Relaxed structures: Mn6InGaC2

A uniaxial stress strained Mn6InGaC2 along [001]. Positive strain is tensile. The atoms and the rest of the lattice relaxed, so that the only stress is the imposed one.

Mn6InGaC2 (Fm-3m), -2% uniaxial strain along [001], spin-polarized, relaxed in r2SCAN:
{"group": "I4/mmm", "cell": {"a": 5.716, "c": 7.889}, "sites": [["C", "4d", 0, 0.5, 0.25], ["Ga", "2a", 0, 0, 0], ["In", "2b", 0, 0, 0.5], ["Mn", "4c", 0, 0.5, 0], ["Mn", "8f", 0.25, 0.25, 0.25]]}

Mn6InGaC2 (Fm-3m), -2% uniaxial strain along [001], spin-polarized, relaxed in PBEsol:
{"group": "I4/mmm", "cell": {"a": 5.412, "c": 7.468}, "sites": [["C", "4d", 0, 0.5, 0.25], ["Ga", "2a", 0, 0, 0], ["In", "2b", 0, 0, 0.5], ["Mn", "4c", 0, 0.5, 0], ["Mn", "8f", 0.25, 0.25, 0.25]]}

Mn6InGaC2 (Fm-3m), -2% uniaxial strain along [001], spin-polarized, relaxed in HISS:
{"group": "I4/mmm", "cell": {"a": 5.981, "c": 8.258}, "sites": [["C", "4d", 0, 0.5, 0.25], ["Ga", "2a", 0, 0, 0], ["In", "2b", 0, 0, 0.5], ["Mn", "4c", 0, 0.5, 0], ["Mn", "8f", 0.25, 0.25, 0.25]]}

Mn6InGaC2 (Fm-3m), -1% uniaxial strain along [001], spin-polarized, relaxed in r2SCAN:
{"group": "I4/mmm", "cell": {"a": 5.703, "c": 7.969}, "sites": [["C", "4d", 0, 0.5, 0.25], ["Ga", "2a", 0, 0, 0], ["In", "2b", 0, 0, 0.5], ["Mn", "4c", 0, 0.5, 0], ["Mn", "8f", 0.25, 0.25, 0.25]]}

Mn6InGaC2 (Fm-3m), -1% uniaxial strain along [001], spin-polarized, relaxed in PBEsol:
{"group": "I4/mmm", "cell": {"a": 5.4, "c": 7.544}, "sites": [["C", "4d", 0, 0.5, 0.25], ["Ga", "2a", 0, 0, 0], ["In", "2b", 0, 0, 0.5], ["Mn", "4c", 0, 0.5, 0], ["Mn", "8f", 0.25, 0.25, 0.25]]}

Mn6InGaC2 (Fm-3m), -1% uniaxial strain along [001], spin-polarized, relaxed in HISS:
{"group": "I4/mmm", "cell": {"a": 5.969, "c": 8.342}, "sites": [["C", "4d", 0, 0.5, 0.25], ["Ga", "2a", 0, 0, 0], ["In", "2b", 0, 0, 0.5], ["Mn", "4c", 0, 0.5, 0], ["Mn", "8f", 0.25, 0.25, 0.25]]}

Mn6InGaC2 (Fm-3m), +1% uniaxial strain along [001], spin-polarized, relaxed in r2SCAN:
{"group": "I4/mmm", "cell": {"a": 5.681, "c": 8.13}, "sites": [["C", "4d", 0, 0.5, 0.25], ["Ga", "2a", 0, 0, 0], ["In", "2b", 0, 0, 0.5], ["Mn", "4c", 0, 0.5, 0], ["Mn", "8f", 0.25, 0.25, 0.25]]}

Mn6InGaC2 (Fm-3m), +1% uniaxial strain along [001], spin-polarized, relaxed in PBEsol:
{"group": "I4/mmm", "cell": {"a": 5.378, "c": 7.697}, "sites": [["C", "4d", 0, 0.5, 0.25], ["Ga", "2a", 0, 0, 0], ["In", "2b", 0, 0, 0.5], ["Mn", "4c", 0, 0.5, 0], ["Mn", "8f", 0.25, 0.25, 0.25]]}

Mn6InGaC2 (Fm-3m), +1% uniaxial strain along [001], spin-polarized, relaxed in HISS:
{"group": "I4/mmm", "cell": {"a": 5.948, "c": 8.511}, "sites": [["C", "4d", 0, 0.5, 0.25], ["Ga", "2a", 0, 0, 0], ["In", "2b", 0, 0, 0.5], ["Mn", "4c", 0, 0.5, 0], ["Mn", "8f", 0.25, 0.25, 0.25]]}

Mn6InGaC2 (Fm-3m), +2% uniaxial strain along [001], spin-polarized, relaxed in r2SCAN:
{"group": "I4/mmm", "cell": {"a": 5.671, "c": 8.211}, "sites": [["C", "4d", 0, 0.5, 0.25], ["Ga", "2a", 0, 0, 0], ["In", "2b", 0, 0, 0.5], ["Mn", "4c", 0, 0.5, 0], ["Mn", "8f", 0.25, 0.25, 0.25]]}

Mn6InGaC2 (Fm-3m), +2% uniaxial strain along [001], spin-polarized, relaxed in PBEsol:
{"group": "I4/mmm", "cell": {"a": 5.369, "c": 7.773}, "sites": [["C", "4d", 0, 0.5, 0.25], ["Ga", "2a", 0, 0, 0], ["In", "2b", 0, 0, 0.5], ["Mn", "4c", 0, 0.5, 0], ["Mn", "8f", 0.25, 0.25, 0.25]]}

Mn6InGaC2 (Fm-3m), +2% uniaxial strain along [001], spin-polarized, relaxed in HSE06:
{"group": "I4/mmm", "cell": {"a": 5.91, "c": 8.554}, "sites": [["C", "4d", 0, 0.5, 0.25], ["Ga", "2a", 0, 0, 0], ["In", "2b", 0, 0, 0.5], ["Mn", "4c", 0, 0.5, 0], ["Mn", "8f", 0.25, 0.25, 0.25]]}

Mn6InGaC2 (Fm-3m), +2% uniaxial strain along [001], spin-polarized, relaxed in HISS:
{"group": "I4/mmm", "cell": {"a": 5.939, "c": 8.595}, "sites": [["C", "4d", 0, 0.5, 0.25], ["Ga", "2a", 0, 0, 0], ["In", "2b", 0, 0, 0.5], ["Mn", "4c", 0, 0.5, 0], ["Mn", "8f", 0.25, 0.25, 0.25]]}

Mn6InGaC2 (Fm-3m), +2% uniaxial strain along [001], other dimensions held, spin-polarized, relaxed in r2SCAN:
{"group": "I4/mmm", "cell": {"a": 5.692, "c": 8.211}, "sites": [["C", "4d", 0, 0.5, 0.25], ["Ga", "2a", 0, 0, 0], ["In", "2b", 0, 0, 0.5], ["Mn", "4c", 0, 0.5, 0], ["Mn", "8f", 0.25, 0.25, 0.25]]}

Mn6InGaC2 (Fm-3m), +2% uniaxial strain along [001], other dimensions held, spin-polarized, relaxed in PBEsol:
{"group": "I4/mmm", "cell": {"a": 5.388, "c": 7.773}, "sites": [["C", "4d", 0, 0.5, 0.25], ["Ga", "2a", 0, 0, 0], ["In", "2b", 0, 0, 0.5], ["Mn", "4c", 0, 0.5, 0], ["Mn", "8f", 0.25, 0.25, 0.25]]}

Mn6InGaC2 (Fm-3m), +2% uniaxial strain along [001], other dimensions held, spin-polarized, relaxed in HISS:
{"group": "I4/mmm", "cell": {"a": 5.959, "c": 8.595}, "sites": [["C", "4d", 0, 0.5, 0.25], ["Ga", "2a", 0, 0, 0], ["In", "2b", 0, 0, 0.5], ["Mn", "4c", 0, 0.5, 0], ["Mn", "8f", 0.25, 0.25, 0.25]]}
